Relaxed structures: Ti

The outermost plane of Ti on both faces of a (001) film of Ti was replaced by Fe, Ag or Sb. The film has 6 atoms in its cell. They relaxed, at the in-plane lattice that an earlier step gave it.

A (001) film of Ti, about 12 Å thick, relaxed in PBE (GPAW):
6
Lattice="2.9024 0 0 0 2.9024 0 0 0 23.2809" pbc="T T F"
Ti 1.451 1.451 6.589
Ti 0 0 8.479
Ti 1.451 1.451 10.603
Ti 0 0 12.678
Ti 1.451 1.451 14.802
Ti 0 0 16.692

A (001) film of Ti, about 12 Å thick, with Fe for the outermost Ti, spin-polarized, relaxed in PBE (GPAW):
6
Lattice="2.9024 0 0 0 2.9024 0 0 0 23.0558" pbc="T T F"
Fe 1.451 1.451 6.955
Ti 0 0 8.477
Ti 1.451 1.451 10.46
Ti 0 0 12.596
Ti 1.451 1.451 14.579
Fe 0 0 16.101

A (001) film of Ti, about 12 Å thick, with Ag for the outermost Ti, relaxed in PBE (GPAW):
6
Lattice="2.9024 0 0 0 2.9024 0 0 0 23.0558" pbc="T T F"
Ag 1.451 1.451 6.43
Ti 0 0 8.498
Ti 1.451 1.451 10.494
Ti 0 0 12.561
Ti 1.451 1.451 14.558
Ag 0 0 16.626

A (001) film of Ti, about 12 Å thick, with Sb for the outermost Ti, relaxed in PBE (GPAW):
6
Lattice="2.9024 0 0 0 2.9024 0 0 0 23.0558" pbc="T T F"
Sb 1.451 1.451 6.173
Ti 0 0 8.442
Ti 1.451 1.451 10.498
Ti 0 0 12.558
Ti 1.451 1.451 14.614
Sb 0 0 16.883
